Crystal record: Ga3BiTe2 (I4/mmm)

Ga3BiTe2 was derived from In3BiTe2 (I4/mmm) by replacing In by Ga.

VASP relaxed the cell in r2SCAN, with PBE PAW potentials (Ga_d, Te, Bi_d), a 450 eV cutoff, Gaussian smearing of 0.1 eV. A copy was also relaxed with PBEsol (GPAW), the machine-learned potential MACE-MPA-0 and LAK (VASP).

Computing times, on virtual CPUs of a shared Intel Xeon server
Method | k-points | One run
r2SCAN (VASP) | 9×9×9 | not given
r2SCAN (GPAW) | 9×9×9 | 12 min on 8 CPUs
PBEsol (GPAW) | 9×9×9 | 3.4 min on 6 CPUs
LAK (VASP) | 9×9×9 | not given
HSE06 (VASP) | 8×8×8 | not given
MACE-MPA-0 | n/a | under 1 s on 1 CPU
One run is the wall time to compute the 6-atom cell from scratch, at fixed geometry with those k-points, plus any analysis of its bands, orbitals and charges, which differs between methods. HSE06 (VASP) takes its exact exchange from every second k-point along each axis.

A machine-learned potential finds that this structure, once disturbed, distorts and gains at least 11 meV per atom. The density of states is a broadened average over interpolated bands, and can be 20% or more from the value at the Fermi level itself.

data_Ga3BiTe2
_symmetry_space_group_name_H-M 'I4/mmm'
_symmetry_Int_Tables_number 139
_cell_length_a 4.171
_cell_length_b 4.171
_cell_length_c 17.624
_cell_angle_alpha 90
_cell_angle_beta 90
_cell_angle_gamma 90
loop_
_atom_site_label
_atom_site_fract_x
_atom_site_fract_y
_atom_site_fract_z
Ga1 0 0 0.5
Ga2 0 0 0.1683
Te1 0 0 0.33
Bi1 0 0 0

Property | Method and value
Formation energy (eV/atom) | r2SCAN gives −0.106, PBEsol gives −0.139, MACE-MPA-0 gives −0.151, LAK gives −0.013
Volume per atom (Å³) | r2SCAN gives 25.55, PBEsol gives 24.76, MACE-MPA-0 gives 26.45, LAK gives 27.75
Bulk modulus (GPa) | MACE-MPA-0 gives 42
Density of states at E_F (states/eV per atom) | r2SCAN gives 0.34, PBEsol gives 0.36, LAK gives 0.37

It has no band gap in r2SCAN, and the states at the Fermi level are mainly Te p, Ga s and Bi p. It has none in HSE06 either.

At 0 K, MACE-MPA-0 finds a vibration that is very soft or unstable.